Relaxed structures: BaAg2TiF8

Biaxial strain was applied to BaAg2TiF8 in the (100) plane. Positive strain is tensile. Indices refer to the conventional cell of the ordered crystal (P2/m). The atoms and the rest of the lattice relaxed, so that the only stress is the imposed one.

BaAg2TiF8 (P2/m), relaxed in PBEsol+U (SIESTA):
{"group": "P2/m", "cell": {"a": 4.468, "b": 7.596, "c": 5.493, "beta": 97.87}, "sites": [["Ag", "2i", 0, 0.2528, 0], ["Ba", "1g", 0.5, 0, 0.5], ["F", "2m", 0.0336, 0, 0.7558], ["F", "2n", 0.131, 0.5, 0.2868], ["F", "4o", 0.3843, 0.3149, 0.702], ["Ti", "1h", 0.5, 0.5, 0.5]]}

BaAg2TiF8 (P2/m), -1.5% biaxial strain in the (100) plane, relaxed in r2SCAN (our DFT code) (doubtful: two programs disagree under PBEsol):
{"group": "P2/m", "cell": {"a": 4.584, "b": 7.494, "c": 5.426, "beta": 96.39}, "sites": [["Ag", "2i", 0, 0.255, 0], ["Ba", "1g", 0.5, 0, 0.5], ["F", "2m", 0.0222, 0, 0.7512], ["F", "2n", 0.1497, 0.5, 0.289], ["F", "4o", 0.3752, 0.3172, 0.7017], ["Ti", "1h", 0.5, 0.5, 0.5]]}

BaAg2TiF8 (P2/m), -1.5% biaxial strain in the (100) plane, relaxed in PBEsol (our DFT code) (doubtful: two programs disagree under PBEsol):
{"group": "P2/m", "cell": {"a": 4.592, "b": 7.425, "c": 5.455, "beta": 95.17}, "sites": [["Ag", "2i", 0, 0.2536, 0], ["Ba", "1g", 0.5, 0, 0.5], ["F", "2m", 0.0066, 0, 0.7485], ["F", "2n", 0.162, 0.5, 0.2822], ["F", "4o", 0.3624, 0.3153, 0.6953], ["Ti", "1h", 0.5, 0.5, 0.5]]}

BaAg2TiF8 (P2/m), -1.5% biaxial strain in the (100) plane, relaxed in r2SCAN+rVV10 (our DFT code):
{"group": "P2/m", "cell": {"a": 4.541, "b": 7.485, "c": 5.327, "beta": 98.32}, "sites": [["Ag", "2i", 0, 0.2541, 0], ["Ba", "1g", 0.5, 0, 0.5], ["F", "2m", 0.04, 0, 0.7544], ["F", "2n", 0.1352, 0.5, 0.2888], ["F", "4o", 0.3865, 0.3171, 0.7083], ["Ti", "1h", 0.5, 0.5, 0.5]]}

BaAg2TiF8 (P2/m), -1.5% biaxial strain in the (100) plane, relaxed in PBEsol+U (SIESTA):
{"group": "P2/m", "cell": {"a": 4.533, "b": 7.481, "c": 5.412, "beta": 97.93}, "sites": [["Ag", "2i", 0, 0.2532, 0], ["Ba", "1g", 0.5, 0, 0.5], ["F", "2m", 0.0333, 0, 0.7526], ["F", "2n", 0.1302, 0.5, 0.2914], ["F", "4o", 0.3905, 0.3142, 0.709], ["Ti", "1h", 0.5, 0.5, 0.5]]}

BaAg2TiF8 (P2/m), -0.75% biaxial strain in the (100) plane, relaxed in r2SCAN (our DFT code) (doubtful: two programs disagree under PBEsol):
{"group": "P2/m", "cell": {"a": 4.554, "b": 7.551, "c": 5.467, "beta": 96.26}, "sites": [["Ag", "2i", 0, 0.2546, 0], ["Ba", "1g", 0.5, 0, 0.5], ["F", "2m", 0.0217, 0, 0.7525], ["F", "2n", 0.1517, 0.5, 0.2859], ["F", "4o", 0.3704, 0.3177, 0.6976], ["Ti", "1h", 0.5, 0.5, 0.5]]}

BaAg2TiF8 (P2/m), -0.75% biaxial strain in the (100) plane, relaxed in PBEsol (our DFT code) (doubtful: two programs disagree under PBEsol):
{"group": "P2/m", "cell": {"a": 4.56, "b": 7.481, "c": 5.497, "beta": 95.02}, "sites": [["Ag", "2i", 0, 0.253, 0], ["Ba", "1g", 0.5, 0, 0.5], ["F", "2m", 0.0064, 0, 0.7499], ["F", "2n", 0.1658, 0.5, 0.2777], ["F", "4o", 0.3561, 0.3158, 0.6902], ["Ti", "1h", 0.5, 0.5, 0.5]]}

BaAg2TiF8 (P2/m), -0.75% biaxial strain in the (100) plane, relaxed in r2SCAN+rVV10 (our DFT code):
{"group": "P2/m", "cell": {"a": 4.509, "b": 7.542, "c": 5.368, "beta": 98.28}, "sites": [["Ag", "2i", 0, 0.2539, 0], ["Ba", "1g", 0.5, 0, 0.5], ["F", "2m", 0.0399, 0, 0.7559], ["F", "2n", 0.1357, 0.5, 0.2863], ["F", "4o", 0.3832, 0.3175, 0.7047], ["Ti", "1h", 0.5, 0.5, 0.5]]}

BaAg2TiF8 (P2/m), -0.75% biaxial strain in the (100) plane, relaxed in PBEsol+U (SIESTA):
{"group": "P2/m", "cell": {"a": 4.5, "b": 7.538, "c": 5.452, "beta": 97.81}, "sites": [["Ag", "2i", 0, 0.253, 0], ["Ba", "1g", 0.5, 0, 0.5], ["F", "2m", 0.0329, 0, 0.754], ["F", "2n", 0.1308, 0.5, 0.2892], ["F", "4o", 0.3871, 0.3146, 0.7055], ["Ti", "1h", 0.5, 0.5, 0.5]]}

BaAg2TiF8 (P2/m), +0.75% biaxial strain in the (100) plane, relaxed in r2SCAN (our DFT code) (doubtful: two programs disagree under PBEsol):
{"group": "P2/m", "cell": {"a": 4.497, "b": 7.665, "c": 5.55, "beta": 95.82}, "sites": [["Ag", "2i", 0, 0.2537, 0], ["Ba", "1g", 0.5, 0, 0.5], ["F", "2m", 0.0198, 0, 0.755], ["F", "2n", 0.1603, 0.5, 0.2768], ["F", "4o", 0.3566, 0.3188, 0.6872], ["Ti", "1h", 0.5, 0.5, 0.5]]}

BaAg2TiF8 (P2/m), +0.75% biaxial strain in the (100) plane, relaxed in PBEsol (our DFT code) (doubtful: two programs disagree under PBEsol):
{"group": "P2/m", "cell": {"a": 4.491, "b": 7.594, "c": 5.58, "beta": 94.58}, "sites": [["Ag", "2i", 0, 0.2517, 0], ["Ba", "1g", 0.5, 0, 0.5], ["F", "2m", 0.0055, 0, 0.753], ["F", "2n", 0.1827, 0.5, 0.2615], ["F", "4o", 0.3341, 0.3172, 0.6745], ["Ti", "1h", 0.5, 0.5, 0.5]]}

BaAg2TiF8 (P2/m), +0.75% biaxial strain in the (100) plane, relaxed in r2SCAN+rVV10 (our DFT code):
{"group": "P2/m", "cell": {"a": 4.45, "b": 7.656, "c": 5.449, "beta": 98.12}, "sites": [["Ag", "2i", 0, 0.2534, 0], ["Ba", "1g", 0.5, 0, 0.5], ["F", "2m", 0.0393, 0, 0.7586], ["F", "2n", 0.1389, 0.5, 0.2803], ["F", "4o", 0.3746, 0.3185, 0.6968], ["Ti", "1h", 0.5, 0.5, 0.5]]}

BaAg2TiF8 (P2/m), +0.75% biaxial strain in the (100) plane, relaxed in PBEsol+U (SIESTA):
{"group": "P2/m", "cell": {"a": 4.44, "b": 7.652, "c": 5.535, "beta": 97.66}, "sites": [["Ag", "2i", 0, 0.2524, 0], ["Ba", "1g", 0.5, 0, 0.5], ["F", "2m", 0.0329, 0, 0.7569], ["F", "2n", 0.1322, 0.5, 0.2853], ["F", "4o", 0.3807, 0.3152, 0.6987], ["Ti", "1h", 0.5, 0.5, 0.5]]}

BaAg2TiF8 (P2/m), +1.5% biaxial strain in the (100) plane, relaxed in r2SCAN (our DFT code) (doubtful: two programs disagree under PBEsol):
{"group": "P2/m", "cell": {"a": 4.469, "b": 7.722, "c": 5.591, "beta": 95.53}, "sites": [["Ag", "2i", 0, 0.2529, 0], ["Ba", "1g", 0.5, 0, 0.5], ["F", "2m", 0.0183, 0, 0.7562], ["F", "2n", 0.1712, 0.5, 0.2668], ["F", "4o", 0.343, 0.3195, 0.6782], ["Ti", "1h", 0.5, 0.5, 0.5]]}

BaAg2TiF8 (P2/m), +1.5% biaxial strain in the (100) plane, relaxed in PBEsol (our DFT code) (doubtful: two programs disagree under PBEsol):
{"group": "P2/m", "cell": {"a": 4.445, "b": 7.651, "c": 5.622, "beta": 94.21}, "sites": [["Ag", "2i", 0, 0.2514, 0], ["Ba", "1g", 0.5, 0, 0.5], ["F", "2m", 0.0046, 0, 0.7552], ["F", "2n", 0.2041, 0.5, 0.2448], ["F", "4o", 0.3124, 0.3182, 0.6595], ["Ti", "1h", 0.5, 0.5, 0.5]]}

BaAg2TiF8 (P2/m), +1.5% biaxial strain in the (100) plane, relaxed in r2SCAN+rVV10 (our DFT code):
{"group": "P2/m", "cell": {"a": 4.422, "b": 7.713, "c": 5.488, "beta": 97.93}, "sites": [["Ag", "2i", 0, 0.2532, 0], ["Ba", "1g", 0.5, 0, 0.5], ["F", "2m", 0.0384, 0, 0.7598], ["F", "2n", 0.1424, 0.5, 0.2763], ["F", "4o", 0.3684, 0.319, 0.692], ["Ti", "1h", 0.5, 0.5, 0.5]]}

BaAg2TiF8 (P2/m), +1.5% biaxial strain in the (100) plane, relaxed in PBEsol+U (SIESTA):
{"group": "P2/m", "cell": {"a": 4.415, "b": 7.709, "c": 5.575, "beta": 97.24}, "sites": [["Ag", "2i", 0, 0.2521, 0], ["Ba", "1g", 0.5, 0, 0.5], ["F", "2m", 0.0305, 0, 0.7579], ["F", "2n", 0.1373, 0.5, 0.2811], ["F", "4o", 0.3727, 0.3157, 0.6936], ["Ti", "1h", 0.5, 0.5, 0.5]]}

BaAg2TiF8 (P2/m), +1.5% biaxial strain in the (100) plane, other dimensions held, relaxed in r2SCAN (our DFT code) (doubtful: two programs disagree under PBEsol):
{"group": "P2/m", "cell": {"a": 4.525, "b": 7.722, "c": 5.591, "beta": 96.15}, "sites": [["Ag", "2i", 0, 0.2526, 0], ["Ba", "1g", 0.5, 0, 0.5], ["F", "2m", 0.0194, 0, 0.7556], ["F", "2n", 0.1706, 0.5, 0.2674], ["F", "4o", 0.3467, 0.3198, 0.6786], ["Ti", "1h", 0.5, 0.5, 0.5]]}

BaAg2TiF8 (P2/m), +1.5% biaxial strain in the (100) plane, other dimensions held, relaxed in PBEsol (our DFT code) (doubtful: two programs disagree under PBEsol):
{"group": "P2/m", "cell": {"a": 4.528, "b": 7.651, "c": 5.622, "beta": 94.85}, "sites": [["Ag", "2i", 0, 0.2512, 0], ["Ba", "1g", 0.5, 0, 0.5], ["F", "2m", 0.0031, 0, 0.7538], ["F", "2n", 0.1946, 0.5, 0.2529], ["F", "4o", 0.3254, 0.3183, 0.6658], ["Ti", "1h", 0.5, 0.5, 0.5]]}

BaAg2TiF8 (P2/m), +1.5% biaxial strain in the (100) plane, other dimensions held, relaxed in r2SCAN+rVV10 (our DFT code):
{"group": "P2/m", "cell": {"a": 4.48, "b": 7.713, "c": 5.49, "beta": 98.31}, "sites": [["Ag", "2i", 0, 0.2526, 0], ["Ba", "1g", 0.5, 0, 0.5], ["F", "2m", 0.0383, 0, 0.7589], ["F", "2n", 0.1453, 0.5, 0.275], ["F", "4o", 0.3682, 0.3194, 0.6909], ["Ti", "1h", 0.5, 0.5, 0.5]]}

BaAg2TiF8 (P2/m), +1.5% biaxial strain in the (100) plane, other dimensions held, relaxed in PBEsol+U (SIESTA):
{"group": "P2/m", "cell": {"a": 4.47, "b": 7.709, "c": 5.576, "beta": 97.88}, "sites": [["Ag", "2i", 0, 0.2514, 0], ["Ba", "1g", 0.5, 0, 0.5], ["F", "2m", 0.0315, 0, 0.7572], ["F", "2n", 0.1394, 0.5, 0.2791], ["F", "4o", 0.3728, 0.3161, 0.6923], ["Ti", "1h", 0.5, 0.5, 0.5]]}
